Relaxed structures: Mg2GeSiO6

In Mg2GeSiO6, one Ge atom in 4 was replaced by Al, Ga or In. All runs used one cell of 40 atoms, in which the atoms and the lattice relaxed.

Al substituting for Ge in Mg2GeSiO6 (R3), 1 in 4, spin-polarized, relaxed in PBE (VASP):
{"group": "R3", "cell": {"a": 9.802, "c": 13.731}, "sites": [["Al", "3a", 0, 0, 0.1546], ["Ge", "9b", 0.0014, 0.5009, 0.1542], ["Mg", "3a", 0, 0, 0.3556], ["Mg", "3a", 0, 0, 0.6378], ["Mg", "9b", 0.1662, 0.8308, 0.6928], ["Mg", "9b", 0.1664, 0.3335, 0.9725], ["O", "9b", 0, 0.188, 0.5759], ["O", "9b", 0.0198, 0.1672, 0.2432], ["O", "9b", 0.0214, 0.6675, 0.2429], ["O", "9b", 0.0229, 0.3413, 0.0917], ["O", "9b", 0.0252, 0.8429, 0.0929], ["O", "9b", 0.1518, 0.1426, 0.7585], ["O", "9b", 0.1591, 0.6814, 0.0914], ["O", "9b", 0.1664, 0.0215, 0.91], ["Si", "3a", 0, 0, 0.8437], ["Si", "9b", 0.0037, 0.5013, 0.8435]]}

Ga substituting for Ge in Mg2GeSiO6 (R3), 1 in 4, spin-polarized, relaxed in PBE (VASP):
{"group": "R3", "cell": {"a": 9.836, "c": 13.756}, "sites": [["Ga", "3a", 0, 0, 0.1492], ["Ge", "9b", 0.0001, 0.5, 0.1544], ["Mg", "3a", 0, 0, 0.3538], ["Mg", "3a", 0, 0, 0.6392], ["Mg", "9b", 0.0001, 0.5007, 0.3591], ["Mg", "9b", 0.0005, 0.5007, 0.6385], ["O", "9b", 0.001, 0.6893, 0.5765], ["O", "9b", 0.0234, 0.3425, 0.0921], ["O", "9b", 0.0244, 0.173, 0.2453], ["O", "9b", 0.0273, 0.8362, 0.0909], ["O", "9b", 0.1463, 0.4795, 0.2429], ["O", "9b", 0.1513, 0.1422, 0.7587], ["O", "9b", 0.1601, 0.6805, 0.0923], ["O", "9b", 0.1665, 0.0215, 0.9101], ["Si", "3a", 0, 0, 0.8441], ["Si", "9b", 0.0001, 0.5007, 0.8436]]}

In substituting for Ge in Mg2GeSiO6 (R3), 1 in 4, spin-polarized, relaxed in PBE (VASP):
{"group": "R3", "cell": {"a": 9.924, "c": 13.77}, "sites": [["Ge", "9b", 0.1661, 0.3336, 0.488], ["In", "3a", 0, 0, 0.1424], ["Mg", "3a", 0, 0, 0.3539], ["Mg", "3a", 0, 0, 0.6388], ["Mg", "9b", 0.006, 0.5029, 0.3586], ["Mg", "9b", 0.1665, 0.8319, 0.9703], ["O", "9b", 0.0012, 0.1864, 0.5772], ["O", "9b", 0.0023, 0.6918, 0.5764], ["O", "9b", 0.0238, 0.3427, 0.0933], ["O", "9b", 0.0291, 0.8214, 0.0877], ["O", "9b", 0.0296, 0.1804, 0.2467], ["O", "9b", 0.1513, 0.1399, 0.7593], ["O", "9b", 0.1636, 0.678, 0.0941], ["O", "9b", 0.1657, 0.0207, 0.9109], ["Si", "3a", 0, 0, 0.8449], ["Si", "9b", 0.1686, 0.829, 0.1776]]}
